Relaxed structures: InAl7As8

In InAl7As8, every In atom was replaced by Ga or Sb. Each began in the structure of InAl7As8, and the atoms and the lattice relaxed within its symmetry.

InAl7As8 (Pmm2), relaxed in r2SCAN (VASP):
{"group": "Pmm2", "cell": {"a": 4.051, "b": 8.106, "c": 11.449}, "sites": [["Al", "1c", 0.5, 0, 0.7502], ["Al", "1d", 0.5, 0.5, 0.2498], ["Al", "1d", 0.5, 0.5, 0.7499], ["Al", "2g", 0, 0.2534, 0.9957], ["Al", "2g", 0, 0.2543, 0.5043], ["As", "1a", 0, 0, 0.3906], ["As", "1a", 0, 0, 0.8748], ["As", "1b", 0, 0.5, 0.375], ["As", "1b", 0, 0.5, 0.871], ["As", "2h", 0.5, 0.2516, 0.6272], ["As", "2h", 0.5, 0.262, 0.1174], ["In", "1c", 0.5, 0, 0.2496]]}

InAl7As8 (Pmm2), relaxed in PBEsol (VASP):
{"group": "Pmm2", "cell": {"a": 4.054, "b": 8.111, "c": 11.443}, "sites": [["Al", "1c", 0.5, 0, 0.7501], ["Al", "1d", 0.5, 0.5, 0.2499], ["Al", "1d", 0.5, 0.5, 0.7499], ["Al", "2g", 0, 0.2531, 0.9958], ["Al", "2g", 0, 0.2544, 0.5042], ["As", "1a", 0, 0, 0.39], ["As", "1a", 0, 0, 0.8747], ["As", "1b", 0, 0.5, 0.3749], ["As", "1b", 0, 0.5, 0.8712], ["As", "2h", 0.5, 0.2515, 0.6271], ["As", "2h", 0.5, 0.2615, 0.1177], ["In", "1c", 0.5, 0, 0.2496]]}

GaAl7As8 (Pmm2), relaxed in r2SCAN (VASP):
{"group": "Pmm2", "cell": {"a": 4.016, "b": 8.032, "c": 11.337}, "sites": [["Al", "1c", 0.5, 0, 0.7499], ["Al", "1d", 0.5, 0.5, 0.2502], ["Al", "1d", 0.5, 0.5, 0.7501], ["Al", "2g", 0, 0.2496, 0.0001], ["Al", "2g", 0, 0.2503, 0.4999], ["As", "1a", 0, 0, 0.3754], ["As", "1a", 0, 0, 0.8749], ["As", "1b", 0, 0.5, 0.375], ["As", "1b", 0, 0.5, 0.8752], ["As", "2h", 0.5, 0.25, 0.6249], ["As", "2h", 0.5, 0.2504, 0.1248], ["Ga", "1c", 0.5, 0, 0.2499]]}

GaAl7As8 (Pmm2), relaxed in PBEsol (VASP):
{"group": "Pmm2", "cell": {"a": 4.02, "b": 8.039, "c": 11.338}, "sites": [["Al", "1c", 0.5, 0, 0.7499], ["Al", "1d", 0.5, 0.5, 0.2501], ["Al", "1d", 0.5, 0.5, 0.7501], ["Al", "2g", 0, 0.2495, 0.0002], ["Al", "2g", 0, 0.2501, 0.4998], ["As", "1a", 0, 0, 0.3749], ["As", "1a", 0, 0, 0.8749], ["As", "1b", 0, 0.5, 0.3749], ["As", "1b", 0, 0.5, 0.8753], ["As", "2h", 0.5, 0.2499, 0.1251], ["As", "2h", 0.5, 0.2499, 0.6249], ["Ga", "1c", 0.5, 0, 0.25]]}

SbAl7As8 (Pmm2), unstable to distortion according to a learned potential, relaxed in PBEsol (VASP):
{"group": "Pmm2", "cell": {"a": 4.051, "b": 8.186, "c": 11.566}, "sites": [["Al", "1c", 0.5, 0, 0.7521], ["Al", "1d", 0.5, 0.5, 0.2538], ["Al", "1d", 0.5, 0.5, 0.7477], ["Al", "2g", 0, 0.2582, 0.5079], ["Al", "2g", 0, 0.2584, 0.9917], ["As", "1a", 0, 0, 0.4005], ["As", "1a", 0, 0, 0.8771], ["As", "1b", 0, 0.5, 0.3775], ["As", "1b", 0, 0.5, 0.8659], ["As", "2h", 0.5, 0.2504, 0.6292], ["As", "2h", 0.5, 0.28, 0.1114], ["Sb", "1c", 0.5, 0, 0.2451]]}
